Orthorhombic Cs2PbCdBr5Cl from first principles

Cs2PbCdBr5Cl was derived from Cs2PbHgBr6 (P4/mmm; itself made from CsPbBr3 by substitution) by replacing Hg by Cd, then replacing 16.7% of the Br by Cl in an ordered pattern.

Structure relaxed by r2SCAN in the program VASP. Also run on that structure: the hybrid HSE06@PBE (GPAW). Relaxed separately: PBEsol (VASP) and the machine-learned potential SevenNet-0.

Computing times, on virtual CPUs of a shared server
Method | k-points | One run
r2SCAN (VASP) | 5×5×3 | not given
PBEsol (VASP) | 5×5×3 | not given
HSE06@PBE (GPAW) | 3×3×1 | 52 s on 4 CPUs
SevenNet-0 | n/a | under 1 s on 1 CPU
One run is the wall time to compute the 10-atom cell from scratch, at fixed geometry with those k-points, plus any analysis of its bands, orbitals and charges, which differs between methods.

A machine-learned potential finds that this structure, once disturbed, distorts and gains at least 19 meV per atom. Spin-orbit coupling is left out of the properties listed below, though the crystal holds Pb. The formation energy's elemental references include the Br2 molecule.

The crystal is orthorhombic (Pmmm). Its primitive cell in fractional coordinates:
a, b, c = 5.776, 5.716, 11.322 Å; α, β, γ = 90°, 90°, 90°
Cl 0.5 0 0.5
Br 0.5 0.5 0.7343
Br 0 0.5 0.5
Br 0.5 0 0
Br 0.5 0.5 0.2657
Br 0 0.5 0
Cs 0 0 0.7278
Cs 0 0 0.2722
Cd 0.5 0.5 0.5
Pb 0.5 0.5 0

Cd has 4 Br at 2.65 to 2.89 and 2 Cl at 2.86 Å; Pb has 6 Br at 2.86 to 3.01 Å.

Property | r2SCAN | HSE06@PBE | PBEsol | SevenNet-0
Band gap (eV) | 1.16 | 1.38 | 0.57 | n/a
Formation energy (eV/atom) | −1.599 | n/a | −1.395 | −1.404
Volume per atom (Å³) | 37.38 | n/a | 36.23 | 38.77
Harmonic-mean electron mass (m_e) | 0.352 | n/a | 0.343 | n/a
Harmonic-mean hole mass (m_e) | 0.21 | n/a | 0.18 | n/a

In r2SCAN the gap is indirect; the valence edge is mainly Br p and Pb s.

At 0 K, SevenNet-0 finds it unstable, with imaginary vibration at the zone centre (down to 83i cm⁻¹).